Relaxed structures: MgZnSe2

Biaxial strain was applied to MgZnSe2 in the (0001) plane. Positive strain is tensile. Indices refer to the conventional cell of the ordered crystal (P63mc). The atoms and the rest of the lattice relaxed, so that the only stress is the imposed one.

MgZnSe2 (P63mc), +1.2% biaxial strain in the (0001) plane, relaxed in PBE (VASP):
{"group": "P6_3mc", "cell": {"a": 4.197, "c": 13.441}, "sites": [["Mg", "2a", 0, 0, 0.4982], ["Se", "2a", 0, 0, 0.1921], ["Se", "2b", "1/3", "2/3", 0.4348], ["Zn", "2b", "1/3", "2/3", 0.2498]]}

MgZnSe2 (P63mc), +2.4% biaxial strain in the (0001) plane, relaxed in PBE (VASP):
{"group": "P6_3mc", "cell": {"a": 4.247, "c": 13.323}, "sites": [["Mg", "2a", 0, 0, 0.497], ["Se", "2a", 0, 0, 0.1928], ["Se", "2b", "1/3", "2/3", 0.436], ["Zn", "2b", "1/3", "2/3", 0.2492]]}

MgZnSe2 (P63mc), +3.6% biaxial strain in the (0001) plane, relaxed in PBE (VASP):
{"group": "P6_3mc", "cell": {"a": 4.297, "c": 13.206}, "sites": [["Mg", "2a", 0, 0, 0.4958], ["Se", "2a", 0, 0, 0.1934], ["Se", "2b", "1/3", "2/3", 0.4371], ["Zn", "2b", "1/3", "2/3", 0.2487]]}

MgZnSe2 (P63mc), +3.6% biaxial strain in the (0001) plane, other dimensions held, relaxed in PBE (VASP):
{"group": "P6_3mc", "cell": {"a": 4.297, "c": 13.561}, "sites": [["Mg", "2a", 0, 0, 0.4973], ["Se", "2a", 0, 0, 0.1924], ["Se", "2b", "1/3", "2/3", 0.4354], ["Zn", "2b", "1/3", "2/3", 0.25]]}
